Relaxed structures: Cu3Al4

One point defect at a time was put into Cu3Al4: Al vacancy (next to 7 Al and 5 Cu); Al-on-Cu antisite (next to 7 Al and 5 Cu); B interstitial. The perfect cell has 35 atoms. Its lattice was held, and the atoms relaxed.

A neutral Al vacancy (next to 7 Al and 5 Cu) in Cu3Al4 (C2/m), 35-atom cell, relaxed in PBE:
34
Lattice="0.841 0 -7.8207 -4.4111 -7.1825 0.0217 -4.4111 7.1825 0.0217" pbc="T T T"
Cu -3.604 -1.526 -7.765
Cu -3.604 1.526 -7.765
Cu -7.913 0 -7.742
Al -1.183 -1.367 -6.764
Al -1.183 1.367 -6.764
Al -5.56 0 -6.653
Al -5.607 -2.897 -6.645
Al -5.607 2.897 -6.645
Al -3.22 -5.764 -5.407
Al -3.223 -2.875 -5.414
Al -3.192 0 -5.43
Al -3.223 2.875 -5.414
Al -3.22 5.764 -5.407
Cu -5.215 -4.376 -4.516
Cu -5.2 -1.398 -4.476
Cu -0.809 0 -4.45
Cu -5.2 1.398 -4.476
Cu -5.215 4.376 -4.516
Cu -2.783 -4.35 -3.288
Cu -2.767 -1.447 -3.317
Cu -2.767 1.447 -3.317
Cu -2.783 4.35 -3.288
Cu -7.12 0 -3.246
Al -4.773 -2.886 -2.411
Al -4.773 2.886 -2.411
Al -4.827 -5.801 -2.287
Al -4.827 5.801 -2.287
Al -4.565 0 -2.189
Al -2.438 -2.843 -1.153
Al -2.438 2.843 -1.153
Al -6.777 -1.442 -1.129
Al -6.777 1.442 -1.129
Cu -4.437 -4.396 -0.001
Cu -4.437 4.396 -0.001

A neutral Al-on-Cu antisite (next to 7 Al and 5 Cu) in Cu3Al4 (C2/m), 35-atom cell, relaxed in PBE:
35
Lattice="0.841 0 -7.8207 -4.4111 -7.1825 0.0217 -4.4111 7.1825 0.0217" pbc="T T T"
Cu -3.585 -1.42 -7.777
Cu -3.585 1.42 -7.777
Al -1.212 -1.415 -6.661
Al -1.212 1.415 -6.661
Al -5.565 -2.907 -6.641
Al -5.577 0 -6.624
Al -5.565 2.907 -6.641
Al -3.217 -5.683 -5.564
Al -3.217 5.683 -5.564
Al -3.207 -2.856 -5.385
Al -3.209 0 -5.373
Al -3.207 2.856 -5.385
Cu -5.2 -4.338 -4.485
Cu -5.224 -1.439 -4.491
Cu -0.74 0 -4.49
Cu -5.224 1.439 -4.491
Cu -5.2 4.338 -4.485
Al -7.124 0 -3.377
Cu -2.78 -4.349 -3.298
Cu -2.755 -1.44 -3.275
Cu -2.755 1.44 -3.275
Cu -2.78 4.349 -3.298
Al -4.785 -2.864 -2.376
Al -4.785 2.864 -2.376
Al -4.789 -5.721 -2.31
Al -4.712 0 -2.307
Al -4.789 5.721 -2.31
Al -2.418 -2.873 -1.133
Al -6.812 -1.443 -1.073
Al -2.378 0 -1.118
Al -6.812 1.443 -1.073
Al -2.418 2.873 -1.133
Cu -4.422 -4.26 0.017
Cu 0.001 0 -0.019
Cu -4.422 4.26 0.017

A neutral B interstitial in Cu3Al4 (C2/m), 35-atom cell, relaxed in PBE:
36
Lattice="0.841 0 -7.8207 -4.4111 -7.1825 0.0217 -4.4111 7.1825 0.0217" pbc="T T T"
Cu -3.549 -6.795 -7.661
Cu -3.549 3.922 -7.661
Al -5.624 -2.846 -6.652
Al -5.624 -0.027 -6.652
Al -1.19 -1.437 -6.615
Al -1.216 1.553 -6.636
Al -5.627 2.757 -6.614
Al -3.233 -2.856 -5.494
Al -3.233 -0.017 -5.494
Al -3.222 5.746 -5.359
Al -3.237 -5.696 -5.309
Al -3.237 2.823 -5.309
Cu -0.809 0.083 -4.6
Cu -5.22 4.226 -4.578
Cu -5.236 -4.202 -4.458
Cu -5.239 -1.437 -4.468
Cu -5.236 1.329 -4.458
Cu -2.834 -1.437 -3.403
Cu -2.728 -4.158 -3.285
Cu -2.728 1.285 -3.285
Cu -7.162 -0.017 -3.224
Cu -2.751 4.327 -3.246
Al -4.806 5.746 -2.7
Al -4.697 -5.67 -2.447
Al -4.697 2.797 -2.447
Al -4.785 -2.805 -2.286
Al -4.785 -0.068 -2.286
Al -6.766 1.449 -1.15
Al -2.355 2.86 -1.172
Al -2.351 -2.878 -1.14
Al -2.351 0.005 -1.14
Al -7.188 -1.437 -1.013
B -5.166 5.746 -0.571
Cu -4.4 -4.184 0.008
Cu -4.449 -1.437 0.015
Cu -4.4 1.311 0.008
